Relaxed structures: Cs2LiSbI6

Hydrostatic pressure was applied to Cs2LiSbI6. The atoms and the lattice relaxed at each pressure.

Cs2LiSbI6 (Fm-3m), unstable to distortion according to a learned potential, relaxed in WC (SIESTA):
{"group": "Fm-3m", "cell": {"a": 11.7}, "sites": [["Cs", "8c", 0.25, 0.25, 0.25], ["I", "24e", 0, 0, 0.2545], ["Li", "4b", 0, 0, 0.5], ["Sb", "4a", 0, 0, 0]]}

Cs2LiSbI6 (Fm-3m), at 1.5 GPa, relaxed in PBEsol (VASP):
{"group": "Fm-3m", "cell": {"a": 11.497}, "sites": [["Cs", "8c", 0.25, 0.25, 0.25], ["I", "24e", 0, 0, 0.2558], ["Li", "4b", 0, 0, 0.5], ["Sb", "4a", 0, 0, 0]]}

Cs2LiSbI6 (Fm-3m), at 1.5 GPa, relaxed in r2SCAN (our DFT code):
{"group": "Fm-3m", "cell": {"a": 11.693}, "sites": [["Cs", "8c", 0.25, 0.25, 0.25], ["I", "24e", 0, 0, 0.2541], ["Li", "4b", 0, 0, 0.5], ["Sb", "4a", 0, 0, 0]]}

Cs2LiSbI6 (Fm-3m), at 1.5 GPa, relaxed in WC (SIESTA):
{"group": "Fm-3m", "cell": {"a": 11.454}, "sites": [["Cs", "8c", 0.25, 0.25, 0.25], ["I", "24e", 0, 0, 0.2566], ["Li", "4b", 0, 0, 0.5], ["Sb", "4a", 0, 0, 0]]}

Cs2LiSbI6 (Fm-3m), at 3 GPa, relaxed in PBEsol (VASP):
{"group": "Fm-3m", "cell": {"a": 11.29}, "sites": [["Cs", "8c", 0.25, 0.25, 0.25], ["I", "24e", 0, 0, 0.2575], ["Li", "4b", 0, 0, 0.5], ["Sb", "4a", 0, 0, 0]]}

Cs2LiSbI6 (Fm-3m), at 3 GPa, relaxed in r2SCAN (our DFT code):
{"group": "Fm-3m", "cell": {"a": 11.472}, "sites": [["Cs", "8c", 0.25, 0.25, 0.25], ["I", "24e", 0, 0, 0.2559], ["Li", "4b", 0, 0, 0.5], ["Sb", "4a", 0, 0, 0]]}

Cs2LiSbI6 (Fm-3m), at 3 GPa, relaxed in WC (SIESTA):
{"group": "Fm-3m", "cell": {"a": 11.271}, "sites": [["Cs", "8c", 0.25, 0.25, 0.25], ["I", "24e", 0, 0, 0.258], ["Li", "4b", 0, 0, 0.5], ["Sb", "4a", 0, 0, 0]]}

Cs2LiSbI6 (Fm-3m), at 6 GPa, relaxed in PBEsol (VASP):
{"group": "Fm-3m", "cell": {"a": 10.99}, "sites": [["Cs", "8c", 0.25, 0.25, 0.25], ["I", "24e", 0, 0, 0.2596], ["Li", "4b", 0, 0, 0.5], ["Sb", "4a", 0, 0, 0]]}

Cs2LiSbI6 (Fm-3m), at 6 GPa, relaxed in r2SCAN (our DFT code):
{"group": "Fm-3m", "cell": {"a": 11.157}, "sites": [["Cs", "8c", 0.25, 0.25, 0.25], ["I", "24e", 0, 0, 0.2581], ["Li", "4b", 0, 0, 0.5], ["Sb", "4a", 0, 0, 0]]}

Cs2LiSbI6 (Fm-3m), at 6 GPa, relaxed in WC (SIESTA):
{"group": "Fm-3m", "cell": {"a": 11.0}, "sites": [["Cs", "8c", 0.25, 0.25, 0.25], ["I", "24e", 0, 0, 0.2597], ["Li", "4b", 0, 0, 0.5], ["Sb", "4a", 0, 0, 0]]}
